Relaxed structures from a DFT study of As on Be's site in BeO (P63mc)

They can include metastable forms and reference structures, such as a clean host or a free molecule. Learned potentials proposed many of the starting structures, and made any amorphous part.

A periodic cell (1 As, 51 Be and 52 O atoms, charge -3), relaxed in r2SCAN:
104
Lattice="6.7271 6.991 0 -2.6908 9.3213 0 4.0363 2.3303 8.741" pbc="T T T"
Be 5.468 10.752 0.01
As 6.474 8.399 0.719
O 3.98 3.815 1.632
O 1.367 3.968 1.595
O -0.014 6.197 1.634
O 2.662 6.216 1.631
O 1.287 8.521 1.633
O 0.09 10.828 1.603
O 2.716 10.877 1.638
O 4.004 13.212 1.637
O 5.242 6.043 1.65
O -1.326 8.483 1.685
O 3.83 8.536 1.653
O 5.363 10.939 1.693
Be 1.338 5.456 2.145
Be 5.15 7.639 2.079
Be 1.383 10.076 2.143
Be 2.619 3.044 2.155
Be 3.953 5.345 2.175
Be -0.02 7.726 2.174
Be 2.597 7.754 2.176
Be 4.05 10.079 2.166
Be 2.665 12.421 2.157
Be 5.348 12.458 2.171
Be 3.996 14.773 2.153
Be -1.189 10.042 2.257
Be 6.77 10.263 2.26
O 7.259 8.851 2.484
O 5.335 7.753 3.748
O 2.659 3.076 3.828
O 4 5.407 3.824
O 1.348 5.453 3.802
O 0.024 7.71 3.837
O 2.671 7.762 3.824
O 1.381 10.07 3.799
O 4.04 10.097 3.82
O 2.669 12.421 3.809
O 5.344 12.476 3.824
O 4.025 14.764 3.797
Be 6.792 8.586 4.01
O 6.666 10.32 3.969
O 5.546 16.922 3.962
Be 2.67 6.218 4.344
Be 5.383 6.23 4.309
Be 4.041 8.539 4.345
Be 2.692 10.849 4.336
Be 4.016 13.232 4.33
Be 1.327 3.921 4.391
Be 4.009 3.863 4.372
Be 1.342 8.526 4.367
Be 0.033 10.825 4.385
Be 5.331 10.936 4.414
Be 6.725 13.182 4.362
Be 5.409 15.461 4.403
O 2.65 6.229 5.945
O 5.43 6.237 5.912
O 2.671 10.825 5.943
O 4.057 13.234 5.932
O 4.038 3.882 6.009
O 1.335 8.534 6.008
O 4.034 8.535 5.99
O 6.741 8.556 5.982
O 5.329 10.896 6.047
O 8.069 10.905 5.997
O 6.723 13.193 6.007
O 5.388 15.489 6.035
O 6.749 17.84 5.992
Be 2.673 3.092 6.525
Be 4.052 5.498 6.489
Be 5.411 7.784 6.511
Be 8.053 7.764 6.509
Be 1.343 10.095 6.545
Be 6.715 10.086 6.514
Be 2.735 12.403 6.502
Be 8.083 12.429 6.543
Be 4.021 14.749 6.521
Be 2.698 7.749 6.57
Be 4.006 10.096 6.578
Be 5.364 12.433 6.569
Be 6.728 14.744 6.557
O 4.061 5.872 7.933
O 3.085 12.218 7.944
O 9.128 9.927 8.031
O 6.711 5.411 8.163
O 8.03 7.697 8.176
O 2.639 7.818 8.196
O 5.428 7.829 8.166
O 4.034 10.029 8.203
O 6.671 10.108 8.174
O 5.482 12.434 8.196
O 8.096 12.428 8.18
O 6.726 14.753 8.197
O 8.048 17.095 8.183
Be 5.355 6.237 8.659
Be 4.024 8.521 8.696
Be 9.376 8.523 8.714
Be 6.725 8.56 8.692
Be 5.346 10.859 8.698
Be 8.046 10.864 8.714
Be 2.64 10.971 8.738
Be 4.039 13.159 8.678
Be 6.773 13.2 8.727
Be 5.344 15.5 8.711
Be 8.07 15.552 8.723

A periodic cell (1 As, 51 Be and 52 O atoms, charge -3), relaxed in r2SCAN:
104
Lattice="6.7271 6.991 0 -2.6908 9.3213 0 4.0363 2.3303 8.741" pbc="T T T"
Be 1.343 3.942 0.014
Be 0.024 6.204 0
Be 4.101 8.513 0
Be 2.715 10.838 0.003
Be 5.381 10.921 0.014
Be 1.311 13.135 0.02
Be 4.019 13.24 0.021
Be -0.573 10.987 0.186
As 0.003 1.911 0.725
O 5.315 6.151 1.649
O -1.277 8.471 1.649
O 4.029 3.846 1.682
O 1.448 4.074 1.713
O 0.02 6.231 1.674
O 2.72 6.269 1.678
O 1.35 8.553 1.672
O 4.013 8.552 1.711
O 2.71 10.883 1.674
O 5.298 11.075 1.697
O 4.006 13.271 1.677
O 0.016 10.853 1.76
Be 6.73 10.383 2.131
Be 2.676 3.108 2.231
Be 4.014 5.4 2.192
Be 1.392 5.533 2.223
Be 0.034 7.752 2.19
Be 2.689 7.803 2.204
Be 1.373 10.106 2.177
Be 4.068 10.121 2.196
Be 2.695 12.433 2.199
Be 5.35 12.536 2.219
Be 4.026 14.824 2.187
Be 5.281 7.642 2.297
Be -1.212 9.931 2.367
O 6.755 7.983 2.47
O 1.406 10.085 3.842
O 6.731 10.148 3.793
O 4.042 14.787 3.849
O 2.7 3.094 3.877
O 4.017 5.4 3.859
O 1.35 5.462 3.861
O 0.017 7.743 3.863
O 2.657 7.773 3.865
O 4.062 10.097 3.85
O 2.702 12.43 3.854
O 5.389 12.461 3.862
O 5.198 7.697 3.987
Be 6.735 8.476 4.041
O 5.576 16.991 4.014
Be 1.338 3.884 4.375
Be 4.035 3.87 4.422
Be 2.684 6.221 4.389
Be 5.359 6.194 4.426
Be 1.342 8.542 4.394
Be 3.988 8.544 4.442
Be 0.076 10.849 4.431
Be 2.722 10.857 4.369
Be 5.399 10.876 4.387
Be 4.05 13.227 4.386
Be 6.739 13.206 4.41
Be 5.416 15.499 4.46
O 2.677 6.233 5.999
O 5.419 6.198 6.026
O 1.338 8.535 6.04
O 6.746 8.542 6.036
O 2.701 10.82 5.973
O 5.382 10.861 6.019
O 8.052 10.899 5.981
O 4.075 13.218 5.983
O 6.742 13.209 6.035
O 6.779 17.824 6.02
O 4.05 3.877 6.062
O 4.02 8.543 6.07
O 5.391 15.49 6.083
Be 4.044 5.466 6.548
Be 2.756 12.38 6.55
Be 2.659 3.066 6.562
Be 2.687 7.772 6.596
Be 5.419 7.776 6.555
Be 8.068 7.765 6.566
Be 1.363 10.099 6.577
Be 4.048 10.097 6.593
Be 6.743 10.075 6.577
Be 5.387 12.413 6.631
Be 8.081 12.42 6.567
Be 4.034 14.72 6.598
Be 6.733 14.74 6.601
O 4.032 5.809 8.045
O 9.051 9.849 8.007
O 3.077 12.167 7.995
O 6.681 5.415 8.235
O 8.031 7.654 8.229
O 2.651 7.835 8.229
O 5.424 7.814 8.219
O 4.08 10.016 8.219
O 6.685 10.094 8.229
O 5.558 12.372 8.191
O 8.129 12.433 8.208
O 6.734 14.745 8.238
O 8.071 17.095 8.216
Be 9.37 8.534 8.709
Be 6.75 8.566 8.733
Be 2.748 10.861 8.708
Be 5.393 10.901 8.721

A periodic cell (1 As, 111 Be and 112 O atoms, charge +3), relaxed in r2SCAN:
224
Lattice="-1.3454 11.6517 -4.3705 -9.4179 6.991 4.3705 9.4179 -2.3303 8.741" pbc="T T T"
O -1.345 8.546 -2.715
O -2.696 10.871 -2.717
O 0.004 10.871 -2.717
O -4.043 13.204 -2.717
Be -1.345 10.072 -2.149
Be -2.828 12.349 -2.1
O 0 3.168 -0.553
O -1.351 5.45 -0.53
O -2.692 7.776 -0.531
O 0.001 7.771 -0.529
O -4.035 10.101 -0.53
O -1.345 10.099 -0.527
O 1.344 10.098 -0.53
O -5.379 12.429 -0.53
O -2.695 12.427 -0.53
O -6.722 14.754 -0.532
As -0.005 1.555 -0.029
Be -2.711 6.244 0.006
Be 0 6.238 0.012
Be -4.035 8.546 0.005
Be -1.344 8.542 0.013
Be 1.348 8.544 0.011
Be -5.378 10.878 0.006
Be -2.69 10.86 0.027
Be 0.001 10.858 0.028
Be 2.689 10.874 0.008
Be -6.726 13.206 0.005
Be -4.049 13.213 0.026
Be -1.345 13.204 0.023
Be -8.058 15.503 0.005
Be -5.385 15.538 0.01
Be -9.388 17.692 0.05
Be -1.481 3.998 0.051
O -6.719 8.549 1.644
O -8.066 10.881 1.644
O -1.347 13.204 1.648
O 0 1.553 1.68
O -4.035 3.884 1.656
O -1.347 3.891 1.655
O 1.347 3.89 1.655
O -5.383 6.216 1.655
O -2.693 6.219 1.655
O 0.001 6.218 1.658
O 2.693 6.219 1.656
O -4.035 8.547 1.655
O -1.345 8.547 1.656
O 1.346 8.547 1.657
O 4.039 8.547 1.655
O -5.383 10.875 1.657
O -2.693 10.874 1.657
O -0.001 10.875 1.657
O 2.69 10.877 1.654
O -9.418 13.204 1.655
O -6.726 13.206 1.655
O -4.039 13.205 1.656
O -8.07 15.532 1.654
O -5.381 15.536 1.654
Be -2.714 3.121 2.221
Be 2.715 3.12 2.221
Be -4.037 5.443 2.193
Be 4.039 5.441 2.192
Be -1.353 5.484 2.209
Be 1.355 5.483 2.208
Be -5.359 7.763 2.176
Be -2.686 7.777 2.191
Be 0.001 7.782 2.195
Be 2.688 7.776 2.191
Be -6.712 10.108 2.167
Be -4.032 10.099 2.191
Be -1.345 10.099 2.196
Be 1.341 10.099 2.191
Be 4.014 10.092 2.175
Be -5.38 12.432 2.19
Be -2.692 12.427 2.193
Be 0 12.427 2.193
Be -8.067 12.452 2.177
Be -9.414 14.756 2.194
Be -6.719 14.758 2.19
Be -4.039 14.757 2.189
Be -8.039 17.059 2.208
Be 1.483 0.697 2.273
Be 0 3.267 2.272
O 1.349 0.774 3.842
O 4.035 0.778 3.841
O -2.69 3.108 3.843
O 0 3.112 3.842
O 2.689 3.105 3.843
O 5.381 3.107 3.84
O -6.72 5.426 3.839
O -4.035 5.438 3.841
O -1.346 5.437 3.844
O 1.346 5.437 3.844
O 4.032 5.432 3.839
O -8.022 7.739 3.817
O -5.369 7.767 3.838
O -2.684 7.768 3.84
O 0.002 7.767 3.843
O 2.691 7.768 3.841
O 5.374 7.757 3.838
O -6.728 10.099 3.848
O -4.033 10.099 3.841
O -1.346 10.098 3.84
O 1.339 10.098 3.839
O 4.023 10.098 3.838
O -8.066 12.443 3.84
O -5.38 12.432 3.842
O -2.69 12.43 3.838
O -0.002 12.428 3.838
O -6.723 14.766 3.84
O -4.037 14.758 3.837
Be -2.692 15.513 4.338
Be 2.704 1.56 4.397
Be 5.379 1.56 4.373
Be -1.359 3.894 4.395
Be 1.359 3.894 4.395
Be 4.041 3.883 4.38
Be -5.363 6.204 4.38
Be -2.69 6.219 4.378
Be 0 6.221 4.38
Be 2.692 6.216 4.377
Be 5.368 6.183 4.374
Be 6.697 8.371 4.419
Be -1.338 8.548 4.374
Be 1.341 8.546 4.373
Be 4.017 8.535 4.378
Be -6.561 8.606 4.42
Be -4 8.55 4.375
Be -5.338 10.9 4.38
Be -2.681 10.878 4.374
Be -0.007 10.875 4.373
Be 2.653 10.877 4.374
Be 5.215 10.937 4.42
Be -7.937 10.99 4.422
Be -6.705 13.236 4.378
Be -4.029 13.206 4.372
Be -1.345 13.196 4.37
Be 1.336 13.203 4.371
Be -5.38 15.54 4.37
O 6.719 -0.772 6.014
O 2.692 1.552 6.027
O 5.383 1.554 6.028
O -1.346 3.885 6.028
O 1.348 3.884 6.029
O 4.038 3.882 6.025
O 6.726 3.886 6.025
O -5.38 6.214 6.026
O -2.689 6.214 6.027
O 0.001 6.215 6.033
O 2.69 6.212 6.027
O 5.379 6.21 6.022
O -6.722 8.542 6.024
O -4.032 8.546 6.022
O -1.343 8.548 6.026
O 1.344 8.546 6.026
O 4.035 8.544 6.025
O -5.384 10.874 6.025
O -2.692 10.877 6.024
O -0.002 10.878 6.023
O 2.686 10.876 6.022
O -4.037 13.204 6.024
O -1.346 13.206 6.027
O 1.345 13.204 6.024
O -2.691 15.526 6.013
Be 6.711 0.787 6.537
Be 8.067 3.131 6.547
Be -1.347 5.438 6.549
Be 1.348 5.436 6.549
Be -2.683 7.77 6.549
Be -0.002 7.775 6.544
Be -4.053 14.743 6.545
Be -1.345 14.738 6.535
Be 4.032 0.776 6.56
Be 0.001 3.104 6.553
Be 2.696 3.104 6.558
Be 5.378 3.111 6.557
Be -4.028 5.432 6.558
Be 4.033 5.43 6.557
Be 6.723 5.434 6.562
Be 5.348 7.737 6.576
Be -5.337 7.755 6.576
Be 2.682 7.765 6.55
Be -4.026 10.101 6.563
Be -1.346 10.105 6.552
Be 1.334 10.101 6.554
Be 3.991 10.085 6.575
Be -2.692 12.423 6.556
Be 0 12.423 6.555
Be 2.684 12.427 6.561
O 8.02 -1.583 8.186
O 4.032 0.776 8.212
O 6.726 0.778 8.219
O 0 3.101 8.201
O 2.691 3.105 8.207
O 5.38 3.111 8.213
O -4.039 5.44 8.207
O -1.346 5.439 8.22
O 1.347 5.438 8.22
O 4.039 5.438 8.208
O -2.695 7.772 8.203
O 0.001 7.771 8.22
O 2.696 7.772 8.203
O -1.346 10.101 8.207
O 1.347 10.101 8.207
O -2.693 12.426 8.212
O 0.002 12.426 8.212
O -1.345 14.758 8.218
Be 1.346 3.86 8.709
Be 4.031 3.887 8.74
Be -2.712 6.226 8.71
Be 0 6.216 8.665
Be 2.712 6.225 8.71
Be -1.363 8.559 8.709
Be 1.364 8.56 8.709
Be -2.694 10.871 8.741
Be 0 10.87 8.739
Be -1.345 13.156 8.749
Be 5.338 1.579 8.751
O 1.346 3.874 10.384
O 0 6.215 10.421
O -1.353 8.552 10.385
Be -1.388 5.413 10.72
Be 1.387 5.412 10.72
Be -0.001 7.817 10.72
Be 2.707 3.09 10.916

A periodic cell (112 Be and 112 O atoms), relaxed in r2SCAN:
224
Lattice="-1.3454 11.6517 -4.3705 -9.4179 6.991 4.3705 9.4179 -2.3303 8.741" pbc="T T T"
O -1.345 8.545 -2.719
O -2.691 10.875 -2.719
O 0 10.875 -2.719
O -4.036 13.205 -2.719
Be -1.345 10.098 -2.185
Be -2.691 12.428 -2.185
O 0 3.107 -0.534
O -1.345 5.437 -0.534
O -2.691 7.768 -0.534
O 0 7.768 -0.534
O -4.036 10.098 -0.534
O -1.345 10.098 -0.534
O 1.345 10.098 -0.534
O -5.382 12.428 -0.534
O -2.691 12.428 -0.534
O -6.727 14.759 -0.534
Be 0 1.554 0.001
Be -1.345 3.884 0.001
Be -2.691 6.214 0.001
Be 0 6.214 0.001
Be -4.036 8.545 0.001
Be -1.345 8.545 0.001
Be 1.345 8.545 0.001
Be -5.382 10.875 0.001
Be -2.691 10.875 0.001
Be 0 10.875 0.001
Be -6.727 13.205 0.001
Be -4.036 13.205 0.001
Be -8.072 15.536 0.001
O 0 1.554 1.651
O -4.036 3.884 1.651
O -1.345 3.884 1.651
O 1.345 3.884 1.651
O -5.382 6.214 1.651
O -2.691 6.214 1.651
O 0 6.214 1.651
O 2.691 6.214 1.651
O -6.727 8.545 1.651
O -4.036 8.545 1.651
O -1.345 8.545 1.651
O 1.345 8.545 1.651
O 4.036 8.545 1.651
O -8.073 10.875 1.651
O -5.382 10.875 1.651
O -2.691 10.875 1.651
O 0 10.875 1.651
O 2.691 10.875 1.651
O -9.418 13.205 1.651
O -6.727 13.205 1.651
O -4.036 13.205 1.651
O -1.345 13.205 1.651
O -8.072 15.536 1.651
O -5.382 15.536 1.651
Be 1.345 0.777 2.186
Be -2.691 3.107 2.186
Be 0 3.107 2.186
Be 2.691 3.107 2.186
Be -4.036 5.437 2.186
Be -1.345 5.438 2.186
Be 1.345 5.438 2.186
Be 4.036 5.437 2.186
Be -5.382 7.768 2.186
Be -2.691 7.768 2.186
Be 0 7.768 2.186
Be 2.691 7.768 2.186
Be -6.727 10.098 2.186
Be -4.036 10.098 2.186
Be -1.345 10.098 2.186
Be 1.345 10.098 2.186
Be 4.036 10.098 2.186
Be -8.073 12.428 2.186
Be -5.382 12.428 2.186
Be -2.691 12.428 2.186
Be 0 12.428 2.186
Be -9.418 14.759 2.186
Be -6.727 14.759 2.186
Be -4.036 14.759 2.186
Be -8.072 17.089 2.186
O 1.345 0.777 3.837
O 4.036 0.777 3.837
O -2.691 3.107 3.837
O 0 3.107 3.837
O 2.691 3.107 3.837
O 5.382 3.107 3.837
O -6.727 5.437 3.837
O -4.036 5.437 3.837
O -1.345 5.438 3.837
O 1.345 5.438 3.837
O 4.036 5.437 3.837
O -8.073 7.768 3.837
O -5.382 7.768 3.837
O -2.691 7.768 3.837
O 0 7.768 3.837
O 2.691 7.768 3.837
O 5.382 7.768 3.837
O -6.727 10.098 3.837
O -4.036 10.098 3.837
O -1.345 10.098 3.837
O 1.345 10.098 3.837
O 4.036 10.098 3.837
O -8.073 12.428 3.837
O -5.382 12.428 3.837
O -2.691 12.428 3.837
O 0 12.428 3.837
O -6.727 14.759 3.837
O -4.036 14.759 3.837
Be 4.036 -0.777 4.371
Be 0 1.554 4.371
Be 2.691 1.554 4.371
Be 5.382 1.554 4.371
Be -4.036 3.884 4.371
Be -1.345 3.884 4.371
Be 1.345 3.884 4.371
Be 4.036 3.884 4.371
Be -8.072 6.214 4.371
Be -5.382 6.214 4.371
Be -2.691 6.214 4.371
Be 0 6.214 4.371
Be 2.691 6.214 4.371
Be 5.382 6.214 4.371
Be -6.727 8.545 4.371
Be -4.036 8.545 4.371
Be -1.345 8.545 4.371
Be 1.345 8.545 4.371
Be 4.036 8.545 4.371
Be 6.727 8.545 4.371
Be -8.072 10.875 4.371
Be -5.382 10.875 4.371
Be -2.691 10.875 4.371
Be 0 10.875 4.371
Be 2.691 10.875 4.371
Be -6.727 13.205 4.371
Be -4.036 13.205 4.371
Be -1.345 13.205 4.371
Be -5.382 15.536 4.371
O 6.727 -0.777 6.022
O 2.691 1.554 6.022
O 5.382 1.554 6.022
O -1.345 3.884 6.022
O 1.345 3.884 6.022
O 4.036 3.884 6.022
O 6.727 3.884 6.022
O -5.382 6.214 6.022
O -2.691 6.214 6.022
O 0 6.214 6.022
O 2.691 6.214 6.022
O 5.382 6.214 6.022
O -6.727 8.545 6.022
O -4.036 8.545 6.022
O -1.345 8.545 6.022
O 1.345 8.545 6.022
O 4.036 8.545 6.022
O -5.382 10.875 6.022
O -2.691 10.875 6.022
O 0 10.875 6.022
O 2.691 10.875 6.022
O -4.036 13.205 6.022
O -1.345 13.205 6.022
O 1.345 13.205 6.022
O -2.691 15.536 6.022
Be 4.036 0.777 6.556
Be 6.727 0.777 6.556
Be 0 3.107 6.556
Be 2.691 3.107 6.556
Be 5.382 3.107 6.556
Be 8.073 3.107 6.556
Be -4.036 5.437 6.556
Be -1.345 5.437 6.556
Be 1.345 5.437 6.556
Be 4.036 5.438 6.556
Be 6.727 5.438 6.556
Be -5.382 7.768 6.556
Be -2.691 7.768 6.556
Be 0 7.768 6.556
Be 2.691 7.768 6.556
Be 5.382 7.768 6.556
Be -4.036 10.098 6.556
Be -1.345 10.098 6.556
Be 1.345 10.098 6.556
Be 4.036 10.098 6.556
Be -2.691 12.428 6.556
Be 0 12.429 6.556
Be 2.691 12.428 6.556
Be -4.036 14.759 6.556
Be -1.345 14.759 6.556
O 8.073 -1.554 8.207
O 4.036 0.777 8.207
O 6.727 0.777 8.207
O 0 3.107 8.207
O 2.691 3.107 8.207
O 5.382 3.107 8.207
O -4.036 5.437 8.207
O -1.345 5.437 8.207
O 1.345 5.437 8.207
O 4.036 5.438 8.207
O -2.691 7.768 8.207
O 0 7.768 8.207
O 2.691 7.768 8.207
O -1.345 10.098 8.207
O 1.345 10.098 8.207
O -2.691 12.428 8.207
O 0 12.428 8.207
O -1.345 14.759 8.207
Be 6.727 -0.777 8.742
Be 2.691 1.554 8.742
Be 5.382 1.554 8.742
Be -1.345 3.884 8.742
Be 1.345 3.884 8.742
Be 4.036 3.884 8.742
Be -2.691 6.214 8.742
Be 0 6.214 8.742
Be 2.691 6.214 8.742
Be -1.345 8.545 8.742
Be 1.345 8.545 8.742
Be -2.691 10.875 8.742
Be 0 10.875 8.742
Be -1.345 13.205 8.742
O 1.345 3.884 10.392
O 0 6.214 10.392
O -1.345 8.545 10.392
Be 2.691 3.107 10.927
Be -1.345 5.437 10.927
Be 1.345 5.437 10.927
Be 0 7.768 10.927

A periodic cell (1 As, 111 Be and 112 O atoms, charge +1), relaxed in r2SCAN:
224
Lattice="-1.3454 11.6517 -4.3705 -9.4179 6.991 4.3705 9.4179 -2.3303 8.741" pbc="T T T"
O -1.345 8.555 -2.725
O -2.696 10.885 -2.723
O 0.003 10.885 -2.727
O -4.039 13.203 -2.719
Be -1.346 10.1 -2.179
Be -2.752 12.401 -2.089
O -0.013 3.379 -0.623
O -1.372 5.494 -0.537
O -2.695 7.789 -0.539
O 0 7.785 -0.536
O -4.039 10.101 -0.535
O -1.347 10.11 -0.533
O 1.345 10.102 -0.536
O -5.382 12.425 -0.532
O -2.717 12.416 -0.48
O -6.711 14.741 -0.536
As 0.023 1.533 -0.036
Be -1.408 3.988 0.009
Be -0.001 6.246 -0.001
Be -2.708 6.25 0.001
Be -4.036 8.552 -0.003
Be -1.346 8.556 0.001
Be 1.348 8.553 0.001
Be -5.379 10.877 0.002
Be -2.696 10.864 0.028
Be 0.003 10.864 0.027
Be -6.723 13.2 0
Be -4.05 13.207 0.03
Be -1.348 13.207 0.023
Be -8.05 15.498 0.001
Be -5.374 15.529 0.003
Be -9.342 17.765 -0.005
O -4.031 3.881 1.649
O -4.023 8.548 1.647
O -6.694 8.556 1.616
O -8.056 10.892 1.627
O 2.679 10.878 1.648
O -6.722 13.21 1.65
O -1.342 3.89 1.653
O 1.336 3.886 1.651
O -5.375 6.212 1.651
O -2.691 6.221 1.652
O 0 6.219 1.651
O 2.691 6.217 1.654
O -1.341 8.547 1.651
O 1.346 8.546 1.652
O 4.033 8.547 1.653
O -5.377 10.878 1.654
O -2.69 10.871 1.666
O -0.005 10.871 1.665
O -9.42 13.21 1.65
O -4.04 13.209 1.668
O -1.346 13.205 1.661
O -8.07 15.534 1.652
O -5.381 15.537 1.652
O -0.014 1.566 1.932
Be -2.694 3.111 2.199
Be 2.691 3.106 2.194
Be -4.028 5.436 2.187
Be 4.031 5.431 2.186
Be -1.348 5.458 2.195
Be 1.347 5.455 2.195
Be -5.349 7.766 2.175
Be -2.681 7.775 2.188
Be 0.002 7.774 2.188
Be 2.686 7.77 2.188
Be -6.717 10.103 2.167
Be -4.032 10.098 2.191
Be -1.346 10.095 2.199
Be 1.337 10.097 2.191
Be 4.008 10.099 2.177
Be -5.381 12.431 2.191
Be -2.691 12.428 2.196
Be -0.001 12.428 2.194
Be -8.064 12.453 2.176
Be -9.417 14.766 2.185
Be -6.722 14.762 2.186
Be -4.041 14.761 2.195
Be -8.06 17.081 2.189
Be 1.398 0.748 2.278
Be -0.005 3.177 2.285
O -7.766 7.596 3.708
O 6.471 9.969 3.739
O 4.038 0.78 3.835
O -2.681 3.103 3.843
O 2.682 3.101 3.841
O 5.378 3.108 3.836
O -6.68 5.373 3.832
O -4.016 5.427 3.836
O -1.341 5.44 3.841
O 1.343 5.437 3.84
O 4.023 5.422 3.836
O 5.347 7.719 3.833
O -5.301 7.762 3.832
O -2.666 7.767 3.838
O 0.001 7.765 3.838
O 2.678 7.761 3.838
O -6.737 10.091 3.835
O -4.034 10.098 3.841
O -1.35 10.096 3.846
O 1.325 10.095 3.84
O 3.97 10.096 3.834
O -5.384 12.428 3.841
O -2.692 12.428 3.843
O -0.001 12.428 3.842
O -8.05 12.481 3.834
O -6.721 14.775 3.836
O -4.042 14.758 3.839
O 1.366 0.765 3.885
O -0.001 3.138 3.894
Be 4.033 -0.773 4.37
Be 2.702 1.555 4.396
Be 5.38 1.558 4.368
Be -1.353 3.898 4.403
Be 1.354 3.896 4.401
Be 4.031 3.877 4.371
Be -5.348 6.197 4.366
Be -2.68 6.216 4.375
Be 0.001 6.217 4.379
Be 2.685 6.21 4.374
Be 5.362 6.183 4.37
Be -6.599 8.532 4.366
Be -3.992 8.545 4.373
Be -1.334 8.544 4.377
Be 1.337 8.542 4.374
Be 4.009 8.532 4.367
Be 6.666 8.45 4.373
Be -5.37 10.88 4.372
Be -2.69 10.877 4.375
Be -0.01 10.875 4.375
Be 2.65 10.875 4.374
Be 5.259 10.878 4.378
Be -8.019 10.974 4.378
Be -6.71 13.236 4.374
Be -4.036 13.201 4.371
Be -1.346 13.201 4.369
Be 1.343 13.202 4.369
Be -5.382 15.544 4.37
Be -2.693 15.52 4.352
O 6.701 -0.765 5.995
O 2.692 1.556 6.034
O 5.377 1.558 6.022
O -1.351 3.89 6.042
O 1.35 3.889 6.04
O 4.035 3.883 6.02
O 6.721 3.894 6.016
O -5.379 6.214 6.017
O -2.688 6.216 6.027
O 0.001 6.215 6.032
O 2.69 6.213 6.025
O 5.378 6.215 6.019
O -6.732 8.537 6.015
O -4.032 8.546 6.023
O -1.341 8.544 6.029
O 1.343 8.543 6.026
O 4.035 8.545 6.016
O -5.391 10.868 6.019
O -2.694 10.873 6.024
O -0.004 10.874 6.024
O 2.687 10.871 6.023
O -4.043 13.195 6.02
O -1.346 13.2 6.023
O 1.352 13.193 6.018
O -2.698 15.513 5.998
Be 6.715 0.785 6.539
Be 8.06 3.133 6.546
Be 2.689 7.768 6.55
Be -4.053 14.738 6.546
Be -1.345 14.748 6.536
Be 4.032 0.778 6.559
Be -0.001 3.106 6.559
Be 2.695 3.107 6.562
Be 5.378 3.113 6.553
Be -4.033 5.436 6.553
Be -1.344 5.443 6.564
Be 1.346 5.441 6.563
Be 4.036 5.434 6.552
Be 6.724 5.446 6.553
Be -5.366 7.763 6.56
Be -2.688 7.771 6.553
Be 0.001 7.767 6.559
Be 5.368 7.76 6.56
Be -4.036 10.098 6.557
Be -1.347 10.1 6.554
Be 1.339 10.098 6.555
Be 4.019 10.091 6.563
Be -2.694 12.424 6.553
Be 0.002 12.423 6.552
Be 2.694 12.42 6.556
O 4.035 0.776 8.209
O 6.73 0.777 8.208
O -0.001 3.103 8.202
O 2.697 3.104 8.206
O 5.382 3.112 8.207
O -4.04 5.441 8.201
O -1.343 5.442 8.225
O 1.345 5.44 8.223
O 4.042 5.436 8.198
O -2.695 7.773 8.199
O 0 7.765 8.223
O 2.696 7.772 8.196
O -1.348 10.104 8.203
O 1.344 10.101 8.203
O -2.693 12.429 8.205
O 0.001 12.426 8.206
O -1.343 14.774 8.203
Be 5.366 1.564 8.741
Be 1.349 3.866 8.72
Be 4.037 3.886 8.738
Be -2.707 6.225 8.721
Be 0.002 6.214 8.736
Be 2.71 6.223 8.717
Be -1.359 8.556 8.72
Be 1.358 8.553 8.72
Be -2.695 10.877 8.736
Be -0.002 10.874 8.736
Be -1.345 13.193 8.737
O 1.353 3.852 10.359
O -1.364 8.562 10.367
O 0.004 6.212 10.463
Be -1.419 5.399 10.834
Be 1.436 5.388 10.831
Be -0.002 7.848 10.835
Be 2.71 3.082 10.915
